Relaxed structures: CsSiSe3

In CsSiSe3, every Se atom was replaced by S or Te. Each began in the structure of CsSiSe3, and the atoms and the lattice relaxed within its symmetry.

CsSiSe3 (P-1), relaxed in HSE06 (our DFT code):
{"group": "P-1", "cell": {"a": 7.013, "b": 7.335, "c": 8.014, "alpha": 102.85, "beta": 101.64, "gamma": 113.77}, "sites": [["Cs", "2i", 0.2147, 0.3456, 0.1716], ["Se", "2i", 0.178, 0.6528, 0.585], ["Se", "2i", 0.2331, 0.1995, 0.6635], ["Se", "2i", 0.295, 0.9006, 0.2313], ["Si", "2i", 0.136, 0.8856, 0.4402]]}

CsSiSe3 (P-1), relaxed in PBEsol (our DFT code):
{"group": "P-1", "cell": {"a": 6.692, "b": 7.312, "c": 7.742, "alpha": 102.37, "beta": 103.19, "gamma": 114.14}, "sites": [["Cs", "2i", 0.2075, 0.3391, 0.1767], ["Se", "2i", 0.2027, 0.6541, 0.5956], ["Se", "2i", 0.2263, 0.2086, 0.6822], ["Se", "2i", 0.3348, 0.9237, 0.2438], ["Si", "2i", 0.1755, 0.9051, 0.4683]]}

CsSiSe3 (P-1), relaxed in r2SCAN-L (VASP):
{"group": "P-1", "cell": {"a": 6.91, "b": 7.366, "c": 7.744, "alpha": 103.19, "beta": 100.14, "gamma": 114.52}, "sites": [["Cs", "2i", 0.2202, 0.34, 0.1698], ["Se", "2i", 0.1861, 0.6574, 0.5904], ["Se", "2i", 0.2332, 0.2038, 0.6654], ["Se", "2i", 0.3069, 0.9011, 0.221], ["Si", "2i", 0.1436, 0.8868, 0.4408]]}

CsSiSe3 (P-1), relaxed in HISS+SOC (our DFT code):
{"group": "P-1", "cell": {"a": 7.029, "b": 7.305, "c": 7.905, "alpha": 102.96, "beta": 102.16, "gamma": 112.94}, "sites": [["Cs", "2i", 0.2268, 0.3464, 0.1752], ["Se", "2i", 0.1705, 0.6522, 0.5895], ["Se", "2i", 0.2352, 0.1975, 0.6604], ["Se", "2i", 0.2798, 0.8849, 0.2238], ["Si", "2i", 0.129, 0.8803, 0.437]]}

CsSiS3 (P-1), relaxed in r2SCAN-L (VASP):
{"group": "P-1", "cell": {"a": 6.214, "b": 7.009, "c": 7.699, "alpha": 102.29, "beta": 105.42, "gamma": 112.45}, "sites": [["Cs", "2i", 0.2173, 0.3463, 0.1697], ["S", "2i", 0.1849, 0.6351, 0.586], ["S", "2i", 0.1952, 0.1942, 0.6843], ["S", "2i", 0.3532, 0.9343, 0.2775], ["Si", "2i", 0.218, 0.9266, 0.5058]]}

CsSiS3 (P-1), relaxed in HISS+SOC (our DFT code) (doubtful: the cell's symmetry or starting geometry may have kept it from a lower structure):
{"group": "P-1", "cell": {"a": 6.168, "b": 6.951, "c": 7.845, "alpha": 103.02, "beta": 105.53, "gamma": 111.82}, "sites": [["Cs", "2i", 0.2177, 0.3476, 0.1683], ["S", "2i", 0.1824, 0.6325, 0.5816], ["S", "2i", 0.1918, 0.1925, 0.6827], ["S", "2i", 0.3556, 0.9367, 0.2847], ["Si", "2i", 0.2187, 0.9262, 0.5062]]}

CsSiTe3 (P-1), relaxed in PBEsol (our DFT code):
{"group": "P-1", "cell": {"a": 7.256, "b": 7.861, "c": 7.909, "alpha": 101.55, "beta": 115.12, "gamma": 101.43}, "sites": [["Cs", "2i", 0.2128, 0.1875, 0.3309], ["Si", "2i", 0.1525, 0.4484, 0.8875], ["Te", "2i", 0.2147, 0.6125, 0.6617], ["Te", "2i", 0.2467, 0.6829, 0.21], ["Te", "2i", 0.3239, 0.2057, 0.9038]]}

CsSiTe3 (P-1), relaxed in r2SCAN (our DFT code):
{"group": "P-1", "cell": {"a": 7.426, "b": 8.041, "c": 8.153, "alpha": 102.71, "beta": 100.95, "gamma": 114.65}, "sites": [["Cs", "2i", 0.2176, 0.3343, 0.1835], ["Si", "2i", 0.1459, 0.8854, 0.4437], ["Te", "2i", 0.2051, 0.6646, 0.6042], ["Te", "2i", 0.2417, 0.2067, 0.6754], ["Te", "2i", 0.3107, 0.8975, 0.2087]]}

CsSiTe3 (P-1), relaxed in r2SCAN-L (VASP):
{"group": "P-1", "cell": {"a": 7.408, "b": 8.024, "c": 8.092, "alpha": 102.93, "beta": 100.84, "gamma": 114.57}, "sites": [["Cs", "2i", 0.2198, 0.3333, 0.1843], ["Si", "2i", 0.1456, 0.8843, 0.443], ["Te", "2i", 0.2055, 0.6652, 0.6062], ["Te", "2i", 0.2427, 0.2078, 0.6761], ["Te", "2i", 0.3088, 0.8937, 0.2048]]}

CsSiTe3 (P-1), relaxed in HISS+SOC (our DFT code):
{"group": "P-1", "cell": {"a": 7.419, "b": 7.962, "c": 8.317, "alpha": 103.19, "beta": 101.94, "gamma": 113.81}, "sites": [["Cs", "2i", 0.2148, 0.3376, 0.1808], ["Si", "2i", 0.1444, 0.8856, 0.4446], ["Te", "2i", 0.2012, 0.662, 0.5997], ["Te", "2i", 0.2403, 0.2063, 0.6741], ["Te", "2i", 0.3061, 0.8968, 0.2172]]}

CsSiTe3 (P-1), relaxed in LDA (CP2K) (doubtful: it relaxed to a cell whose proportions differ from the given one's by over 8%):
{"group": "P-1", "cell": {"a": 7.208, "b": 7.661, "c": 7.88, "alpha": 102.19, "beta": 115.3, "gamma": 100.98}, "sites": [["Cs", "2i", 0.2173, 0.1913, 0.3281], ["Si", "2i", 0.1528, 0.4459, 0.8861], ["Te", "2i", 0.2168, 0.618, 0.666], ["Te", "2i", 0.2482, 0.6855, 0.2132], ["Te", "2i", 0.3185, 0.1925, 0.8952]]}

CsSiS3 (P-1), held on the lattice of CsSiSe3, relaxed in HSE06 (our DFT code):
{"group": "P-1", "cell": {"a": 6.995, "b": 7.332, "c": 8.027, "alpha": 102.82, "beta": 101.6, "gamma": 113.94}, "sites": [["Cs", "2i", 0.276, 0.3273, 0.1778], ["S", "2i", 0.1015, 0.656, 0.5909], ["S", "2i", 0.166, 0.7952, 0.2007], ["S", "2i", 0.2486, 0.1621, 0.6283], ["Si", "2i", 0.0748, 0.8496, 0.4218]]}

CsSiS3 (P-1), held on the lattice of CsSiSe3, relaxed in PBEsol (our DFT code):
{"group": "P-1", "cell": {"a": 6.7, "b": 7.308, "c": 7.734, "alpha": 102.42, "beta": 103.0, "gamma": 114.22}, "sites": [["Cs", "2i", 0.2889, 0.3136, 0.1756], ["S", "2i", 0.1026, 0.6563, 0.6011], ["S", "2i", 0.1894, 0.8007, 0.2018], ["S", "2i", 0.2598, 0.1653, 0.6482], ["Si", "2i", 0.0847, 0.8532, 0.4248]]}

CsSiS3 (P-1), held on the lattice of CsSiSe3, relaxed in r2SCAN (our DFT code):
{"group": "P-1", "cell": {"a": 6.941, "b": 7.367, "c": 7.815, "alpha": 103.33, "beta": 100.16, "gamma": 114.39}, "sites": [["Cs", "2i", 0.2859, 0.3207, 0.1708], ["S", "2i", 0.1019, 0.6567, 0.5937], ["S", "2i", 0.1785, 0.7972, 0.1951], ["S", "2i", 0.2478, 0.1642, 0.632], ["Si", "2i", 0.08, 0.8507, 0.4209]]}

CsSiS3 (P-1), held on the lattice of CsSiSe3, relaxed in r2SCAN-L (VASP):
{"group": "P-1", "cell": {"a": 6.916, "b": 7.367, "c": 7.74, "alpha": 103.15, "beta": 100.25, "gamma": 114.49}, "sites": [["Cs", "2i", 0.2869, 0.3204, 0.1712], ["S", "2i", 0.103, 0.6565, 0.5955], ["S", "2i", 0.182, 0.7993, 0.1946], ["S", "2i", 0.2475, 0.1649, 0.6333], ["Si", "2i", 0.0819, 0.8512, 0.4211]]}

CsSiS3 (P-1), held on the lattice of CsSiSe3, relaxed in HISS+SOC (our DFT code):
{"group": "P-1", "cell": {"a": 6.974, "b": 7.295, "c": 7.937, "alpha": 102.89, "beta": 101.78, "gamma": 113.55}, "sites": [["Cs", "2i", 0.2756, 0.3283, 0.1764], ["S", "2i", 0.1015, 0.6544, 0.592], ["S", "2i", 0.1715, 0.7974, 0.2028], ["S", "2i", 0.2459, 0.1623, 0.6301], ["Si", "2i", 0.0771, 0.8502, 0.4234]]}
